Crystal record: Sr2Ni3RuGe4 (C222)

This crystal was derived from SrRu2Ge2 (I4/mmm) by replacing 75% of the Ru by Ni in an ordered pattern.

Structure relaxed by r2SCAN in our DFT code. Relaxed separately: the hybrid HSE06 (our DFT code) and PBEsol (our DFT code).

Computing times, on virtual CPUs of a shared AMD EPYC server
Method | k-points | One run
r2SCAN (our DFT code) | 7×7×6 | 4.1 min on 1 CPU
r2SCAN (VASP) | 7×7×6 | not given
PBEsol (our DFT code) | 7×7×6 | 2.4 min on 1 CPU
r2SCAN (our DFT code, second run) | 7×7×6 | 8.4 min on 2 CPUs
HSE06 (our DFT code) | 7×7×6 | 3.2 min on 8 CPUs
HSEsol (our DFT code) | 7×7×6 | 3 min on 8 CPUs
One run is the wall time to compute the 10-atom cell from scratch, at fixed geometry with those k-points, plus any analysis of its bands, orbitals and charges, which differs between methods.

The properties listed below are for a state with no moment on Ni. HSE06 tends to make a metal's bands too wide and its moments too large, so a GGA is often nearer to measurement. The density of states is a broadened average over interpolated bands, and can be 20% or more from the value at the Fermi level itself.

The crystal is orthorhombic (C222). Its primitive cell in JSON:
{"lattice_angstrom": [[-2.0616, -2.0616, 5.3278], [2.0616, 2.0616, 5.3278], [-4.1337, 4.1337, 0.0]], "species": ["Ge", "Ge", "Ge", "Ge", "Sr", "Sr", "Ni", "Ni", "Ni", "Ru"], "fractional": [[0.8551, 0.8653, 0.4946], [0.3653, 0.3551, 0.0054], [0.6347, 0.6449, 0.0054], [0.1449, 0.1347, 0.4946], [0.0, 0.0, 0.0015], [0.5, 0.5, 0.4985], [0.0, 0.5, 0.25], [0.5, 0.0, 0.75], [0.5, 0.0, 0.25], [0.0, 0.5, 0.75]]}

Property | r2SCAN | HSE06 | PBEsol
Formation energy (eV/atom) | −0.537 | −0.524 | −0.540
Volume per atom (Å³) | 18.16 | 18.09 | 17.62
Bulk modulus (GPa) | n/a | n/a | 84
Density of states within 0.4 eV of E_F (states/eV per atom) | 0.51 | 0.38 | 0.55
Shear modulus (GPa) | n/a | n/a | 49
Debye temperature from elasticity (K) | n/a | n/a | 338

It has no band gap in r2SCAN. It has none in HSE06 or HSEsol either.

At 0 K, PBEsol finds no imaginary vibration at the zone centre.